VTa2MoSi8 (P4/mmm)

This crystal was derived from VW2MoSi8 (P4/mmm; itself made from WMoSi4 by substitution) by replacing W by Ta.

How was it computed?
The geometry is from LDA (GPAW, 550 eV cutoff) under symmetry constraints. Values from the machine-learned potential PET-OMat-S and PBE (VASP) follow a separate relaxation.

Computing times, on virtual CPUs of a shared server
Method | k-points | One run
LDA (GPAW) | 11×11×2 | 3.3 min on 2 CPUs
PBE (VASP) | 11×11×2 | not given
r2SCAN (VASP) | 11×11×2 | not given
PET-OMat-S | n/a | under 1 s on 1 CPU
One run is the wall time to compute the 12-atom cell from scratch, at fixed geometry with those k-points, plus any analysis of its bands, orbitals and charges, which differs between methods.

The density of states is a broadened average over interpolated bands, and can be 20% or more from the value at the Fermi level itself.

Where are the atoms?
data_VTa2MoSi8
_symmetry_space_group_name_H-M 'P4/mmm'
_symmetry_Int_Tables_number 123
_cell_length_a 3.188
_cell_length_b 3.188
_cell_length_c 15.886
_cell_angle_alpha 90
_cell_angle_beta 90
_cell_angle_gamma 90
loop_
_atom_site_label
_atom_site_fract_x
_atom_site_fract_y
_atom_site_fract_z
Si1 0.5 0.5 0.0816
Si2 0 0 0.3398
Si3 0 0 0.1653
Si4 0.5 0.5 0.422
V1 0 0 0.5
Mo1 0 0 0
Ta1 0.5 0.5 0.2512

What does the calculation predict?
Property | LDA | PET-OMat-S | PBE
Formation energy (eV/atom) | −0.500 | −0.413 | −0.419
Volume per atom (Å³) | 13.45 | 13.99 | 13.99
Bulk modulus (GPa) | n/a | 180 | n/a
Density of states within 0.4 eV of E_F (states/eV per atom) | 0.29 | n/a | 0.30

It has no band gap in LDA, and the states at the Fermi level are mainly V d and Ta d.

What is known of its stability?
At 0 K, PET-OMat-S finds no imaginary vibration in a supercell of 48 atoms.